Relaxed structures: TaCoAl5

One point defect at a time was put into TaCoAl5: Ta-on-Al antisite (12-fold site); Ta vacancy. The perfect cell has 28 atoms. Its lattice was held, and the atoms relaxed.

A neutral Ta-on-Al antisite (12-fold site) in TaCoAl5 (P4/mmm), 28-atom cell, relaxed in r2SCAN:
{"group": "I4/mmm", "cell": {"a": 8.072, "c": 13.014}, "sites": [["Al", "2b", 0, 0, 0.5], ["Al", "4c", 0, 0.5, 0], ["Al", "16n", 0, 0.2426, 0.1487], ["Al", "16n", 0, 0.2571, 0.3473], ["Co", "8f", 0.25, 0.25, 0.25], ["Ta", "2a", 0, 0, 0], ["Ta", "8h", 0.2446, 0.2446, 0.5]]}

A neutral Ta-on-Al antisite (12-fold site) in TaCoAl5 (P4/mmm), 28-atom cell, relaxed in PBEsol:
{"group": "I4/mmm", "cell": {"a": 8.066, "c": 12.989}, "sites": [["Al", "2a", 0, 0, 0], ["Al", "4c", 0, 0.5, 0], ["Al", "16n", 0, 0.2427, 0.3516], ["Al", "16n", 0, 0.2569, 0.1523], ["Co", "8f", 0.25, 0.25, 0.25], ["Ta", "2b", 0, 0, 0.5], ["Ta", "8h", 0.2452, 0.2452, 0]]}

A neutral Ta-on-Al antisite (12-fold site) in TaCoAl5 (P4/mmm), 28-atom cell, relaxed in r2SCAN+rVV10:
{"group": "I4/mmm", "cell": {"a": 8.057, "c": 12.995}, "sites": [["Al", "2a", 0, 0, 0], ["Al", "4c", 0, 0.5, 0], ["Al", "16n", 0, 0.2428, 0.3512], ["Al", "16n", 0, 0.257, 0.1527], ["Co", "8f", 0.25, 0.25, 0.25], ["Ta", "2b", 0, 0, 0.5], ["Ta", "8h", 0.2447, 0.2447, 0]]}

A neutral Ta vacancy in TaCoAl5 (P4/mmm), 28-atom cell, relaxed in r2SCAN:
{"group": "I4/mmm", "cell": {"a": 8.072, "c": 13.014}, "sites": [["Al", "8h", 0.2469, 0.2469, 0], ["Al", "16n", 0, 0.2459, 0.1486], ["Al", "16n", 0, 0.2534, 0.3491], ["Co", "4d", 0, 0.5, 0.25], ["Co", "4e", 0, 0, 0.2545], ["Ta", "2b", 0, 0, 0.5], ["Ta", "4c", 0, 0.5, 0]]}

A neutral Ta vacancy in TaCoAl5 (P4/mmm), 28-atom cell, relaxed in PBEsol:
{"group": "I4/mmm", "cell": {"a": 8.066, "c": 12.989}, "sites": [["Al", "8h", 0.247, 0.247, 0], ["Al", "16n", 0, 0.2459, 0.1482], ["Al", "16n", 0, 0.2533, 0.3493], ["Co", "4d", 0, 0.5, 0.25], ["Co", "4e", 0, 0, 0.2547], ["Ta", "2b", 0, 0, 0.5], ["Ta", "4c", 0, 0.5, 0]]}

A neutral Ta vacancy in TaCoAl5 (P4/mmm), 28-atom cell, relaxed in r2SCAN+rVV10:
{"group": "I4/mmm", "cell": {"a": 8.057, "c": 12.995}, "sites": [["Al", "8h", 0.2467, 0.2467, 0], ["Al", "16n", 0, 0.2458, 0.1485], ["Al", "16n", 0, 0.2535, 0.3491], ["Co", "4d", 0, 0.5, 0.25], ["Co", "4e", 0, 0, 0.2547], ["Ta", "2b", 0, 0, 0.5], ["Ta", "4c", 0, 0.5, 0]]}
